Relaxed structures: Ca6SiGeO2

A uniaxial stress strained Ca6SiGeO2 along [100]. Positive strain is tensile. Indices refer to the conventional cell of the ordered crystal (Imm2). The atoms and the rest of the lattice relaxed, so that the only stress is the imposed one.

Ca6SiGeO2 (Imm2), +0.8% uniaxial strain along [100], relaxed in PBE (VASP):
{"group": "Imm2", "cell": {"a": 6.74, "b": 9.449, "c": 6.708}, "sites": [["Ca", "2a", 0, 0, 0.4554], ["Ca", "2b", 0, 0.5, 0.5436], ["Ca", "8e", 0.2497, 0.2274, 0.7503], ["Ge", "2b", 0, 0.5, 0.0018], ["O", "4d", 0, 0.25, 0.5], ["Si", "2a", 0, 0, 0.9979]]}

Ca6SiGeO2 (Imm2), +1.6% uniaxial strain along [100], relaxed in PBE (VASP):
{"group": "Imm2", "cell": {"a": 6.794, "b": 9.437, "c": 6.698}, "sites": [["Ca", "2a", 0, 0, 0.4557], ["Ca", "2b", 0, 0.5, 0.5433], ["Ca", "8e", 0.2497, 0.2275, 0.7503], ["Ge", "2b", 0, 0.5, 0.0023], ["O", "4d", 0, 0.25, 0.5], ["Si", "2a", 0, 0, 0.9975]]}

Ca6SiGeO2 (Imm2), +2.4% uniaxial strain along [100], relaxed in PBE (VASP):
{"group": "Imm2", "cell": {"a": 6.847, "b": 9.425, "c": 6.689}, "sites": [["Ca", "2a", 0, 0, 0.4559], ["Ca", "2b", 0, 0.5, 0.5431], ["Ca", "8e", 0.2497, 0.2276, 0.7503], ["Ge", "2b", 0, 0.5, 0.0027], ["O", "4d", 0, 0.25, 0.5], ["Si", "2a", 0, 0, 0.997]]}

Ca6SiGeO2 (Imm2), +2.4% uniaxial strain along [100], other dimensions held, relaxed in PBE (VASP):
{"group": "Imm2", "cell": {"a": 6.847, "b": 9.46, "c": 6.718}, "sites": [["Ca", "2a", 0, 0, 0.455], ["Ca", "2b", 0, 0.5, 0.544], ["Ca", "8e", 0.2497, 0.2271, 0.7503], ["Ge", "2b", 0, 0.5, 0.0025], ["O", "4d", 0, 0.25, 0.5], ["Si", "2a", 0, 0, 0.9971]]}
